Relaxed structures: Ti3AgS6

In Ti3AgS6, one S atom in 24 was replaced by P, Se or Br. All runs used one cell of 40 atoms, in which the atoms and the lattice relaxed.

Ti3AgS6 (P-31c), relaxed in r2SCAN:
{"group": "P-31c", "cell": {"a": 5.951, "c": 12.781}, "sites": [["Ag", "2c", "1/3", "2/3", 0.25], ["S", "12i", 0.0032, 0.3329, 0.8888], ["Ti", "2b", 0, 0, 0], ["Ti", "4f", "1/3", "2/3", 0.5018]]}

Ti3AgS6 (P-31c), relaxed in PBEsol:
{"group": "P-31c", "cell": {"a": 5.846, "c": 12.49}, "sites": [["Ag", "2c", "1/3", "2/3", 0.25], ["S", "12i", 0.0066, 0.3338, 0.8852], ["Ti", "2b", 0, 0, 0], ["Ti", "4f", "1/3", "2/3", 0.5]]}

Ti3AgS6 (P-31c), relaxed in HSE06:
{"group": "P-31c", "cell": {"a": 5.905, "c": 13.116}, "sites": [["Ag", "2d", "1/3", "2/3", 0.75], ["S", "12i", 0.0032, 0.3333, 0.1081], ["Ti", "2b", 0, 0, 0], ["Ti", "4f", "1/3", "2/3", 0.5]]}

P substituting for S in Ti3AgS6 (P-31c), 1 in 24, relaxed in r2SCAN:
40
Lattice="5.962 0.0003 0.0205 -2.9807 5.163 -0.0109 0.0885 -0.0035 25.4991" pbc="T T T"
Ti 5.942 0.002 0.027
Ti 2.961 1.723 0.044
S 1.952 0.015 1.428
S 4.938 1.707 1.438
S 1.98 3.447 1.427
Ag -0.027 3.44 3.209
S 3.948 0.02 4.982
S 0.974 1.708 4.979
S 3.92 3.443 4.983
Ti 5.905 0.032 6.41
Ti 2.999 1.716 6.401
Ti -0.058 3.398 6.426
S 1.934 3.469 7.796
S -1.055 5.141 7.785
P 4.959 1.716 7.862
Ag 3.099 1.717 9.53
S 1.086 1.715 11.311
S -1.879 3.455 11.315
S 1.108 5.147 11.326
Ti 0.099 3.441 12.703
Ti -2.882 5.159 12.719
Ti 3.079 1.718 12.778
S -0.903 1.7 14.149
S 2.069 0.011 14.162
S 2.101 3.443 14.162
Ag 0.09 3.437 15.927
S 4.071 0.013 17.714
S 1.086 1.7 17.704
S -1.921 3.442 17.693
Ti 0.08 -0.003 19.119
Ti 3.061 1.718 19.103
Ti 0.08 3.44 19.144
S -0.899 1.716 20.534
S 2.055 3.458 20.544
S -0.93 5.145 20.534
Ag 3.056 1.719 22.321
S 1.048 1.716 24.087
S -1.907 3.458 24.076
S 1.08 5.147 24.086
Ti 0.069 3.441 25.474

P substituting for S in Ti3AgS6 (P-31c), 1 in 24, relaxed in PBEsol:
40
Lattice="5.8517 0 0.0132 -2.9259 5.0667 -0.0081 0.0577 -0.0076 24.9137" pbc="T T T"
Ti 5.837 0.002 0.024
Ti 2.91 1.691 0.02
Ti -0.015 3.381 0.001
S 1.917 0.033 1.443
S 1.967 3.379 1.442
S 4.84 1.663 1.451
Ag -0.019 3.378 3.138
S 3.883 0.032 4.824
S 0.985 1.656 4.821
S 3.83 3.369 4.822
Ti -0.044 3.344 6.243
Ti 5.809 0.015 6.258
Ti 2.933 1.681 6.287
P -0.948 1.689 7.716
S 1.89 3.418 7.674
S -1.033 5.017 7.666
Ag 3.018 1.684 9.316
S 1.012 1.687 10.991
S -1.861 3.404 11.003
S 1.062 5.032 11.01
Ti 0.067 -0.003 12.43
Ti 2.988 1.685 12.448
Ti 0.066 3.375 12.426
S 1.997 0.028 13.874
S 4.922 1.655 13.876
S 2.051 3.374 13.872
Ag 0.061 3.371 15.555
S 1.053 1.652 17.247
S 3.976 0.027 17.254
S 3.923 3.37 17.253
Ti 0.054 -0.005 18.678
Ti 2.98 1.683 18.682
Ti 0.055 3.372 18.679
S -0.887 1.686 20.108
S 1.982 3.403 20.114
S -0.941 5.029 20.107
Ag 2.975 1.683 21.805
S 0.985 1.685 23.49
S -1.886 3.403 23.483
S 1.039 5.03 23.489

P substituting for S in Ti3AgS6 (P-31c), 1 in 24, relaxed in HSE06:
40
Lattice="5.9213 -0.0001 0.0354 -2.9607 5.128 -0.019 0.1491 -0.0066 26.1983" pbc="T T T"
Ti 5.897 0.002 0.035
Ti 2.937 1.711 0.021
S 1.932 0.016 1.424
S 4.894 1.698 1.442
S 1.956 3.422 1.423
Ag -0.032 3.419 3.293
S 3.912 0.023 5.166
S 0.963 1.702 5.156
S 3.891 3.416 5.167
Ti 5.854 0.033 6.591
Ti 2.972 1.707 6.609
Ti -0.066 3.38 6.57
S -1.057 5.109 7.945
P 4.919 1.71 8.043
S 1.91 3.445 7.963
Ag 3.136 1.696 9.81
S 1.137 1.701 11.675
S -1.808 3.426 11.671
S 1.154 5.106 11.688
Ti 3.109 1.701 13.116
Ti 0.148 3.413 13.085
Ti -2.811 5.12 13.071
S 2.108 0.007 14.521
S -0.85 1.687 14.5
S 2.135 3.413 14.52
Ag 0.139 3.409 16.367
S 1.132 1.688 18.235
S -1.855 3.414 18.217
S 4.093 0.01 18.253
Ti 0.129 3.415 19.646
Ti -2.833 5.122 19.626
Ti 3.088 1.704 19.659
S -0.849 1.704 21.053
S 2.085 3.429 21.071
S -0.877 5.109 21.053
Ag 3.087 1.704 22.939
S 1.102 1.704 24.787
S -1.834 3.429 24.768
S 1.129 5.109 24.785
Ti 0.124 3.415 26.192

Se substituting for S in Ti3AgS6 (P-31c), 1 in 24, relaxed in r2SCAN:
40
Lattice="5.9623 0 -0.0213 -2.9811 5.1622 0.0107 -0.0925 0.0001 25.6082" pbc="T T T"
Ti 3.005 1.722 0
S 2.004 0.017 1.399
S -0.973 1.703 1.409
S 2.036 3.445 1.399
Ag 0.037 3.444 3.176
S 4.03 0.028 4.931
S 1.031 1.7 4.943
S -1.964 3.428 4.953
Ti 3.004 1.719 6.333
Ti 0.055 3.462 6.368
Ti -2.927 5.139 6.36
S 2.025 3.457 7.769
S -0.96 5.145 7.779
Se -0.909 1.717 7.955
Ag 2.818 1.722 9.627
S 0.862 1.718 11.41
S 3.87 3.46 11.398
S 0.892 5.146 11.409
Ti 2.877 1.721 12.846
Ti -0.107 3.444 12.807
Ti 2.874 5.16 12.821
S 1.873 0.016 14.244
S 4.86 1.702 14.232
S 1.905 3.443 14.244
Ag -0.097 3.442 16.023
S 3.894 0.016 17.78
S 0.909 1.703 17.791
S 3.863 3.444 17.78
Ti 5.875 0.001 19.192
Ti 2.894 1.721 19.178
Ti -0.088 3.442 19.238
S -1.057 1.719 20.636
S 1.897 3.46 20.625
S -1.088 5.147 20.636
Ag 2.903 1.722 22.393
S 0.9 1.72 24.172
S -2.053 3.461 24.183
S 0.932 5.148 24.172
Ti -0.069 0.002 25.595
Ti -0.069 3.443 25.57

Se substituting for S in Ti3AgS6 (P-31c), 1 in 24, relaxed in PBEsol:
40
Lattice="5.8566 0.0001 -0.0218 -2.9282 5.0705 0.0112 -0.095 0.0014 25.0274" pbc="T T T"
S 1.962 0.032 1.412
S 4.887 1.657 1.401
S 2.016 3.377 1.412
Ag 0.035 3.381 3.104
S 3.96 0.048 4.773
S 1.024 1.659 4.787
S -1.951 3.364 4.796
Ti 2.95 1.69 6.214
Ti 0.05 3.403 6.2
Ti -2.879 5.05 6.214
S 1.972 3.411 7.638
S -0.952 5.037 7.648
Se -0.871 1.693 7.827
Ag 2.775 1.694 9.409
S 0.824 1.694 11.104
S 3.809 3.413 11.093
S 0.877 5.039 11.104
Ti 5.748 0 12.518
Ti 2.822 1.692 12.532
Ti -0.109 3.383 12.538
S 1.832 0.035 13.965
S 4.757 1.661 13.953
S 1.886 3.38 13.965
Ag -0.097 3.381 15.659
S 3.831 0.035 17.331
S 0.906 1.661 17.342
S 3.777 3.38 17.331
Ti 5.771 0.002 18.755
Ti 2.843 1.692 18.765
Ti -0.085 3.381 18.779
S -1.019 1.694 20.213
S 1.852 3.413 20.202
S -1.073 5.039 20.213
Ag 2.849 1.69 21.885
S 0.861 1.692 23.579
S -2.01 3.412 23.59
S 0.914 5.037 23.579
Ti 2.855 1.69 25.005
Ti -0.073 3.38 25.013
Ti -3.002 5.071 25.025

Se substituting for S in Ti3AgS6 (P-31c), 1 in 24, relaxed in HSE06:
40
Lattice="5.9176 0.0003 -0.0233 -2.9586 5.1234 0.0129 -0.0982 0.0061 26.272" pbc="T T T"
S 1.982 0.016 1.396
S -0.977 1.692 1.408
S 2.009 3.416 1.397
Ag 0.028 3.417 3.262
S 3.982 0.03 5.099
S 1.009 1.69 5.112
S -1.965 3.403 5.124
Ti 2.967 1.708 6.52
Ti 0.038 3.437 6.515
Ti -2.92 5.103 6.532
S 1.994 3.431 7.932
S -0.963 5.107 7.944
Se -0.917 1.708 8.119
Ag 2.803 1.714 9.876
S 0.864 1.71 11.742
S 3.85 3.435 11.731
S 0.892 5.111 11.743
Ti 2.864 1.71 13.152
Ti -0.097 3.42 13.162
Ti 2.861 5.123 13.152
S 1.871 0.019 14.571
S 4.831 1.694 14.558
S 1.899 3.418 14.571
Ag -0.09 3.418 16.437
S 3.868 0.023 18.279
S 0.91 1.699 18.291
S 3.841 3.423 18.28
Ti 5.837 0.007 19.688
Ti 2.88 1.715 19.698
Ti -0.08 3.422 19.713
S -1.043 1.714 21.131
S 1.888 3.439 21.12
S -1.071 5.114 21.131
Ag 2.877 1.71 22.974
S 0.877 1.714 24.84
S 0.905 5.114 24.841
S -2.055 3.439 24.853
Ti 2.874 1.714 26.25
Ti -0.085 0.007 26.26
Ti -0.085 3.421 26.259

Br substituting for S in Ti3AgS6 (P-31c), 1 in 24, relaxed in r2SCAN:
40
Lattice="5.9753 -0.0008 -0.0622 -2.9883 5.1663 0.0253 -0.2701 -0.0289 25.6698" pbc="T T T"
S 2.076 0.037 1.371
S -0.907 1.723 1.398
S 2.11 3.466 1.367
Ag 0.125 3.48 3.148
S 4.139 0.047 4.885
S 1.061 1.675 4.909
S -1.873 3.368 4.948
Ti 2.939 1.702 6.265
Ti 0.215 3.572 6.302
Ti -2.775 5 6.332
S 2.123 3.436 7.75
S -0.863 5.133 7.779
Br -0.831 1.7 7.976
Ag 2.542 1.7 9.693
S 3.653 3.436 11.428
S 0.631 1.694 11.472
S 0.669 5.124 11.456
Ti 2.668 1.697 12.885
Ti -0.327 3.426 12.876
Ti 2.659 5.135 12.865
S 1.669 -0.005 14.293
S 4.661 1.68 14.26
S 1.701 3.421 14.289
Ag -0.293 3.423 16.079
S 3.723 -0.006 17.811
S 0.731 1.683 17.84
S 3.691 3.425 17.808
Ti 5.716 -0.02 19.208
Ti 2.728 1.702 19.212
Ti -0.259 3.425 19.291
S 4.754 1.701 20.633
S 1.74 3.444 20.662
S -1.253 5.132 20.692
Ag 2.766 1.708 22.424
S 0.775 1.708 24.214
S -2.185 3.45 24.243
S 0.806 5.137 24.21
Ti -0.187 -0.01 25.641
Ti 2.802 1.711 25.631
Ti -0.188 3.433 25.616

Br substituting for S in Ti3AgS6 (P-31c), 1 in 24, relaxed in PBEsol:
40
Lattice="5.8687 -0.0003 -0.059 -2.9346 5.0727 0.0265 -0.2571 -0.0149 25.1171" pbc="T T T"
S 2.027 0.047 1.383
S -0.911 1.67 1.408
S 2.085 3.391 1.38
Ag 0.114 3.404 3.076
S 4.074 0.067 4.727
S 1.061 1.642 4.756
S -1.851 3.318 4.791
Ti 2.912 1.677 6.14
Ti 0.208 3.503 6.151
Ti -2.732 4.932 6.195
S 2.078 3.388 7.625
S -0.849 5.036 7.652
Br -0.803 1.68 7.826
Ag 2.524 1.674 9.498
S 3.609 3.398 11.149
S 0.609 1.679 11.19
S 0.67 5.026 11.178
Ti 2.629 1.678 12.593
Ti -0.312 3.374 12.634
Ti 2.622 5.054 12.601
S 1.642 0.024 14.038
S 4.572 1.647 14.007
S 1.696 3.365 14.035
Ag -0.281 3.371 15.74
S 3.667 0.023 17.388
S 0.736 1.65 17.416
S 3.613 3.37 17.386
Ti 5.62 -0.009 18.798
Ti 2.686 1.682 18.825
Ti -0.248 3.373 18.857
S -1.176 1.685 20.295
S 1.701 3.405 20.266
S -1.23 5.032 20.294
Ag 2.719 1.683 21.942
S 0.745 1.688 23.647
S 0.799 5.033 23.644
S -2.131 3.408 23.675
Ti -0.182 -0.004 25.084
Ti 2.753 1.686 25.054
Ti -0.182 3.377 25.086
